Relaxed structures: C8O4Se2

In C8O4Se2, every Se atom was replaced by S or Te. Each began in the structure of C8O4Se2, and the atoms and the lattice relaxed within its symmetry.

C8O4Se2 (Pnnm), relaxed in r2SCAN+D4 (our DFT code):
{"group": "Pnnm", "cell": {"a": 4.05, "b": 8.88, "c": 11.557}, "sites": [["C", "8h", 0.0874, 0.9333, 0.1184], ["C", "8h", 0.0979, 0.9256, 0.2477], ["O", "8h", 0.2098, 0.8428, 0.3199], ["Se", "4g", 0.2493, 0.8106, 0]]}

C8O4Se2 (Pnnm), relaxed in HSE06+D3 (VASP) (doubtful: it relaxed to a cell whose proportions differ from the given one's by over 8%):
{"group": "Pnnm", "cell": {"a": 4.367, "b": 8.755, "c": 11.584}, "sites": [["C", "8h", 0.0851, 0.934, 0.1173], ["C", "8h", 0.0952, 0.9261, 0.2459], ["O", "8h", 0.2036, 0.8433, 0.3177], ["Se", "4g", 0.2439, 0.8113, 0]]}

C8O4S2 (Pnnm), relaxed in rVV10 (our DFT code):
{"group": "Pnnm", "cell": {"a": 4.001, "b": 8.853, "c": 11.085}, "sites": [["C", "8h", 0.0911, 0.9333, 0.1168], ["C", "8h", 0.1022, 0.9255, 0.2524], ["O", "8h", 0.22, 0.8425, 0.3282], ["S", "4g", 0.2441, 0.8219, 0]]}

C8O4S2 (Pnnm), relaxed in r2SCAN+D4 (our DFT code):
{"group": "Pnnm", "cell": {"a": 4.022, "b": 8.809, "c": 11.173}, "sites": [["C", "8h", 0.0911, 0.9338, 0.115], ["C", "8h", 0.1036, 0.9262, 0.2491], ["O", "8h", 0.2238, 0.8446, 0.3231], ["S", "4g", 0.2422, 0.8231, 0]]}

C8O4Te2 (Pnnm), relaxed in rVV10 (our DFT code):
{"group": "Pnnm", "cell": {"a": 4.206, "b": 8.805, "c": 12.106}, "sites": [["C", "8h", 0.0837, 0.9314, 0.1239], ["C", "8h", 0.089, 0.9237, 0.2474], ["O", "8h", 0.1863, 0.8369, 0.3182], ["Te", "4g", 0.232, 0.2897, 0.5]]}

C8O4Te2 (Pnnm), relaxed in r2SCAN+D4 (our DFT code):
{"group": "Pnnm", "cell": {"a": 4.258, "b": 8.749, "c": 12.16}, "sites": [["C", "8h", 0.0834, 0.9319, 0.1221], ["C", "8h", 0.0905, 0.9242, 0.2448], ["O", "8h", 0.191, 0.8389, 0.3141], ["Te", "4g", 0.2371, 0.292, 0.5]]}

C8O4Te2 (Pnnm), relaxed in HSE06+D3 (VASP):
{"group": "Pnnm", "cell": {"a": 4.478, "b": 8.747, "c": 12.152}, "sites": [["C", "8h", 0.0824, 0.9332, 0.1214], ["C", "8h", 0.0896, 0.9254, 0.2439], ["O", "8h", 0.1894, 0.841, 0.3131], ["Te", "4g", 0.2399, 0.2949, 0.5]]}

C8O4S2 (Pnnm), held on the lattice of C8O4Se2, relaxed in r2SCAN+D3(BJ) (our DFT code):
{"group": "Pnnm", "cell": {"a": 4.036, "b": 8.894, "c": 11.56}, "sites": [["C", "8h", 0.0881, 0.9337, 0.1119], ["C", "8h", 0.1014, 0.9262, 0.2422], ["O", "8h", 0.2195, 0.8457, 0.3141], ["S", "4g", 0.2327, 0.8229, 0]]}

C8O4S2 (Pnnm), held on the lattice of C8O4Se2, relaxed in rVV10 (our DFT code):
{"group": "Pnnm", "cell": {"a": 4.026, "b": 8.916, "c": 11.498}, "sites": [["C", "8h", 0.0877, 0.9331, 0.1134], ["C", "8h", 0.0994, 0.9254, 0.2448], ["O", "8h", 0.2141, 0.8432, 0.3183], ["S", "4g", 0.2333, 0.8212, 0]]}

C8O4S2 (Pnnm), held on the lattice of C8O4Se2, relaxed in r2SCAN+D4 (our DFT code):
{"group": "Pnnm", "cell": {"a": 4.045, "b": 8.887, "c": 11.556}, "sites": [["C", "8h", 0.0883, 0.9338, 0.1119], ["C", "8h", 0.1017, 0.9264, 0.2421], ["O", "8h", 0.2204, 0.846, 0.3139], ["S", "4g", 0.2331, 0.8231, 0]]}

C8O4S2 (Pnnm), held on the lattice of C8O4Se2, relaxed in HSE06+D3 (VASP) (doubtful: it relaxed to a cell whose proportions differ from the given one's by over 8%):
{"group": "Pnnm", "cell": {"a": 4.409, "b": 8.687, "c": 11.591}, "sites": [["C", "8h", 0.087, 0.9345, 0.1104], ["C", "8h", 0.1003, 0.9274, 0.2395], ["O", "8h", 0.2178, 0.8475, 0.3109], ["S", "4g", 0.2306, 0.8244, 0]]}
